Pt4Ni2Si3 (Amm2)

This crystal was modelled from Pt4Pd2Si3 (Amm2; itself made from Pt2Si by substitution) by replacing Pd by Ni.

Quantum ESPRESSO relaxed the cell in PBE, with GBRV 1.5 ultrasoft PBE pseudopotentials, cutoffs of 45 Ry for the orbitals and 360 Ry for the density, and Gaussian smearing of 0.1 eV. A copy was also relaxed with the machine-learned potential PET-OMat-S and AM05 (VASP).

Computing times, on virtual CPUs of a shared server
Method | k-points | One run
PBE (Quantum ESPRESSO) | 8×5×5 | 2.2 min on 6 CPUs
AM05 (VASP) | 8×5×5 | not given
r2SCAN (GPAW) | 8×5×5 | not given
PET-OMat-S | n/a | under 1 s on 1 CPU
One run is the wall time to compute the 9-atom cell from scratch, at fixed geometry with those k-points, plus any analysis of its bands, orbitals and charges, which differs between methods.

The density of states is a broadened average over interpolated bands, and can be 20% or more from the value at the Fermi level itself. The properties listed below are for a state with no moment on Ni.

{"space_group": "Amm2 (No. 38)", "abc_angstrom": [3.562, 10.708, 6.434], "angles": [90, 90, 90], "sites": [["Si", "4d", 0, 0.3315, 0.0099], ["Si", "2b", 0.5, 0, 0.9987], ["Ni", "4d", 0, 0.3694, 0.3722], ["Pt", "4e", 0.5, 0.2077, 0.1713], ["Pt", "2b", 0.5, 0, 0.6256], ["Pt", "2a", 0, 0, 0.2689]]}

At 0 K, PET-OMat-S finds no imaginary vibration in a supercell of 72 atoms.

Formation energy (eV/atom): PBE gives −0.619, PET-OMat-S gives −0.629, AM05 gives −0.710
Volume per atom (Å³): PBE gives 13.64, PET-OMat-S gives 13.62, AM05 gives 13.09
Bulk modulus (GPa): PET-OMat-S gives 193
Density of states within 0.4 eV of E_F (states/eV per atom): PBE gives 0.24, AM05 gives 0.23

It has no band gap in PBE.